Relaxed structures: Co2GaAl

In Co2GaAl, every Co atom was replaced by Ni or Ru. Each began in the structure of Co2GaAl, and the atoms and the lattice relaxed within its symmetry.

Co2GaAl (Fm-3m), relaxed in optB88-vdW (VASP):
{"group": "Fm-3m", "cell": {"a": 5.714}, "sites": [["Al", "4b", 0, 0, 0.5], ["Co", "8c", 0.25, 0.25, 0.25], ["Ga", "4a", 0, 0, 0]]}

Co2GaAl (Fm-3m), relaxed in TPSS (VASP):
{"group": "Fm-3m", "cell": {"a": 5.677}, "sites": [["Al", "4b", 0, 0, 0.5], ["Co", "8c", 0.25, 0.25, 0.25], ["Ga", "4a", 0, 0, 0]]}

Ni2GaAl (Fm-3m), relaxed in TPSS (VASP):
{"group": "Fm-3m", "cell": {"a": 5.749}, "sites": [["Al", "4b", 0, 0, 0.5], ["Ga", "4a", 0, 0, 0], ["Ni", "8c", 0.25, 0.25, 0.25]]}

Ru2GaAl (Fm-3m), relaxed in optB88-vdW (VASP):
{"group": "Fm-3m", "cell": {"a": 6.028}, "sites": [["Al", "4b", 0, 0, 0.5], ["Ga", "4a", 0, 0, 0], ["Ru", "8c", 0.25, 0.25, 0.25]]}

Ru2GaAl (Fm-3m), relaxed in TPSS (VASP):
{"group": "Fm-3m", "cell": {"a": 5.996}, "sites": [["Al", "4b", 0, 0, 0.5], ["Ga", "4a", 0, 0, 0], ["Ru", "8c", 0.25, 0.25, 0.25]]}

Ru2GaAl (Fm-3m), held on the lattice of Co2GaAl, relaxed in TPSS (VASP):
{"group": "Fm-3m", "cell": {"a": 5.677}, "sites": [["Al", "4b", 0, 0, 0.5], ["Ga", "4a", 0, 0, 0], ["Ru", "8c", 0.25, 0.25, 0.25]]}
